Relaxed structures: AgMnSe2

In AgMnSe2, every Se atom was replaced by S or Te. Each began in the structure of AgMnSe2, and the atoms and the lattice relaxed within its symmetry.

AgMnSe2 (R3m), spin-polarized, relaxed in LDA (GPAW) (doubtful):
{"group": "R3m", "cell": {"a": 3.443, "c": 21.187}, "sites": [["Ag", "3a", 0, 0, 0.0037], ["Mn", "3a", 0, 0, 0.8503], ["Se", "3a", 0, 0, 0.1208], ["Se", "3a", 0, 0, 0.5825]]}

AgMnTe2 (R3m), spin-polarized, not the ground state, relaxed in LDA (GPAW) (doubtful):
{"group": "R3m", "cell": {"a": 3.815, "c": 21.366}, "sites": [["Ag", "3a", 0, 0, 0.0018], ["Mn", "3a", 0, 0, 0.1473], ["Te", "3a", 0, 0, 0.4143], ["Te", "3a", 0, 0, 0.8794]]}

AgMnS2 (R3m), held on the lattice of AgMnSe2, spin-polarized, relaxed in PBEsol (VASP):
{"group": "R3m", "cell": {"a": 3.678, "c": 20.879}, "sites": [["Ag", "3a", 0, 0, 0.002], ["Mn", "3a", 0, 0, 0.8496], ["S", "3a", 0, 0, 0.1221], ["S", "3a", 0, 0, 0.5835]]}
